Relaxed structures: MgZr6Bi2

Films of MgZr6Bi2 with (10-10) faces were cut to different thicknesses. Each has the bulk's composition, and bare surfaces. Indices refer to the conventional cell of the ordered crystal (P-62m). The in-plane lattice was held at the bulk's, and all atoms relaxed.

MgZr6Bi2 (P-62m), relaxed in PBEsol:
{"group": "P-62m", "cell": {"a": 7.784, "c": 3.907}, "sites": [["Bi", "2d", "1/3", "2/3", 0.5], ["Mg", "1a", 0, 0, 0], ["Zr", "3f", 0, 0.4028, 0], ["Zr", "3g", 0, 0.752, 0.5]]}

The (10-10) surface of MgZr6Bi2 (P-62m), 6.7 Å film, relaxed in r2SCAN:
9
Lattice="7.8242 0 0 0 3.9942 0 0 0 18.431" pbc="T T F"
Zr 2.214 0 6.914
Bi 7.764 1.997 6.854
Zr 4.893 1.997 7.518
Mg 4.089 0 9.216
Zr 7.135 0 9.216
Zr 2.068 1.997 9.216
Zr 4.893 1.997 10.913
Zr 2.214 0 11.517
Bi 7.764 1.997 11.577

The (10-10) surface of MgZr6Bi2 (P-62m), 6.7 Å film, relaxed in PBEsol:
9
Lattice="7.7838 0 0 0 3.9066 0 0 0 18.431" pbc="T T F"
Zr 2.227 0 6.926
Bi 7.711 1.953 6.884
Zr 4.824 1.953 7.41
Mg 4.111 0 9.216
Zr 7.095 0 9.216
Zr 2.079 1.953 9.216
Zr 4.824 1.953 11.021
Zr 2.227 0 11.505
Bi 7.711 1.953 11.547

The (10-10) surface of MgZr6Bi2 (P-62m), 13.5 Å film, relaxed in r2SCAN:
18
Lattice="7.8242 0 0 0 3.9942 0 0 0 25.1721" pbc="T T F"
Zr 2.218 0 6.847
Bi 7.734 1.997 6.831
Zr 4.835 1.997 7.536
Zr 7.099 0 9.178
Zr 2.012 1.997 9.157
Mg 3.964 0 9.269
Zr 4.938 1.997 10.881
Bi 0.046 1.997 11.456
Zr 2.362 0 11.957
Zr 6.274 0 13.215
Bi 3.959 1.997 13.716
Zr 1.025 1.997 14.291
Mg 0.052 0 15.903
Zr 3.187 0 15.994
Zr 5.924 1.997 16.015
Zr 0.923 1.997 17.636
Zr 6.13 0 18.325
Bi 3.822 1.997 18.341

The (10-10) surface of MgZr6Bi2 (P-62m), 13.5 Å film, relaxed in PBEsol:
18
Lattice="7.7838 0 0 0 3.9066 0 0 0 25.1721" pbc="T T F"
Bi 7.687 1.953 6.837
Zr 2.251 0 6.868
Zr 4.814 1.953 7.566
Zr 1.959 1.953 9.138
Zr 7.052 0 9.198
Mg 3.916 0 9.315
Zr 4.938 1.953 10.914
Bi 0.059 1.953 11.454
Zr 2.352 0 11.981
Zr 6.244 0 13.191
Bi 3.951 1.953 13.718
Zr 1.046 1.953 14.258
Mg 0.024 0 15.857
Zr 3.16 0 15.974
Zr 5.851 1.953 16.034
Zr 0.922 1.953 17.606
Zr 6.143 0 18.304
Bi 3.795 1.953 18.335

The (10-10) surface of MgZr6Bi2 (P-62m), 20.2 Å film, relaxed in r2SCAN:
27
Lattice="7.8242 0 0 0 3.9942 0 0 0 31.9132" pbc="T T F"
Zr 2.209 0 6.833
Bi 7.725 1.997 6.818
Zr 4.828 1.997 7.526
Zr 2.004 1.997 9.143
Zr 7.082 0 9.164
Mg 3.954 0 9.255
Zr 4.922 1.997 10.866
Bi 0.033 1.997 11.442
Zr 2.352 0 11.928
Zr 6.265 0 13.217
Bi 3.933 1.997 13.702
Zr 0.984 1.997 14.294
Mg 0.021 0 15.957
Zr 3.183 0 15.957
Zr 5.927 1.997 15.957
Zr 0.984 1.997 17.62
Bi 3.933 1.997 18.211
Zr 6.265 0 18.696
Zr 2.352 0 19.985
Bi 0.033 1.997 20.471
Zr 4.922 1.997 21.047
Mg 3.954 0 22.658
Zr 7.082 0 22.749
Zr 2.004 1.997 22.77
Zr 4.828 1.997 24.387
Zr 2.209 0 25.08
Bi 7.725 1.997 25.095

The (10-10) surface of MgZr6Bi2 (P-62m), 20.2 Å film, relaxed in PBEsol:
27
Lattice="7.7838 0 0 0 3.9066 0 0 0 31.9132" pbc="T T F"
Bi 7.669 1.953 6.848
Zr 2.23 0 6.871
Zr 4.795 1.953 7.571
Zr 1.945 1.953 9.145
Zr 7.027 0 9.208
Mg 3.898 0 9.314
Zr 4.92 1.953 10.907
Bi 0.042 1.953 11.463
Zr 2.344 0 11.967
Zr 6.241 0 13.23
Bi 3.926 1.953 13.713
Zr 1.003 1.953 14.281
Mg 0.037 0 15.957
Zr 3.184 0 15.957
Zr 5.888 1.953 15.957
Zr 1.003 1.953 17.632
Bi 3.926 1.953 18.201
Zr 6.241 0 18.683
Zr 2.344 0 19.946
Bi 0.042 1.953 20.45
Zr 4.92 1.953 21.006
Mg 3.898 0 22.599
Zr 7.027 0 22.706
Zr 1.945 1.953 22.768
Zr 4.795 1.953 24.342
Zr 2.23 0 25.042
Bi 7.669 1.953 25.065
